Crystal record: V2WSi6 (C222)

The starting structure is a calculated one, made by putting other elements into a structure from the Materials Project or the Crystallography Open Database and relaxing it with the learned potential PET-OMat.

Structure relaxed by r2SCAN in our DFT code. Relaxed separately: the hybrid HSE06 (our DFT code).

Computing times, on virtual CPUs of a shared AMD EPYC server
Method | k-points | One run
r2SCAN (our DFT code) | 9×9×6 | 1.9 min on 1 CPU
r2SCAN-L (VASP) | 9×9×6 | not given
r2SCAN+SOC (our DFT code) | 9×9×6 | 2.2 min on 2 CPUs
HSE06 (our DFT code) | 9×9×6 | 2.1 min on 6 CPUs
PBEsol+DMFT (w2dynamics) | 8×8×6 | not given
One run is the wall time to compute the 9-atom cell from scratch, at fixed geometry with those k-points, plus any analysis of its bands, orbitals and charges, which differs between methods. DMFT's k-points and times are for primitive cells, which can have fewer atoms, and one run covers its bands and all the iterations of its loop.

The resistivity is only the part that phonons cause in a perfect, ordered crystal, by the Boltzmann equation with harmonic phonons and no thermal expansion. In tests, half of 74 compounds measured 1.1 to 2 times r2SCAN's value, or 1.2 to 2.1 times PBEsol's, in part from their defects. A quarter measured more, carbides often several times as much, and a few about a third less than was computed. Spin-orbit coupling is left out, and can matter with W: in tests with Ta, W, Re, Ir and Pt, leaving it out put the resistivity 4 to 36% low. The mean over directions is the inverse of the mean conductivity, and is near a polycrystal's value. HSE06 tends to make a metal's bands too wide and its moments too large, so a GGA is often nearer to measurement.

The crystal is orthorhombic (C222). Its primitive cell in extended XYZ format, in Å:
9
Lattice="2.2885 -3.9506 0 2.2885 3.9506 0 0 0 6.3745" pbc="T T T"
Si 2.289 -1.295 0
Si 2.289 1.295 0
Si 3.383 -0.654 2.155
Si 1.194 0.654 2.155
Si 3.383 0.654 4.219
Si 1.194 -0.654 4.219
V 1.144 1.975 4.256
V 1.144 -1.975 2.118
W 0 0 0

At 0 K, r2SCAN finds no imaginary vibration in a supercell of 162 atoms.

Property | Method and value
Formation energy (eV/atom) | r2SCAN gives −0.403, HSE06 gives −0.470
Volume per atom (Å³) | r2SCAN gives 12.81, HSE06 gives 12.71
Resistivity from phonons at 300 K (mean over directions), in μΩ cm | r2SCAN gives 43.7

It has no band gap in r2SCAN, and the states at the Fermi level are mainly V d. It has none in HSE06 either. Local-orbital optB88-vdW in the program CP2K disagrees on the formation energy, giving −0.215 eV/atom. Dynamical mean-field theory (PBEsol+DMFT in w2dynamics; U = 4.9 eV and J = 0.64 eV on V d) describes the paramagnet at 600 K. Such results depend on U and J. The paramagnet is a Fermi liquid. It has a mass enhancement of 1.2 and no large unscreened d moment.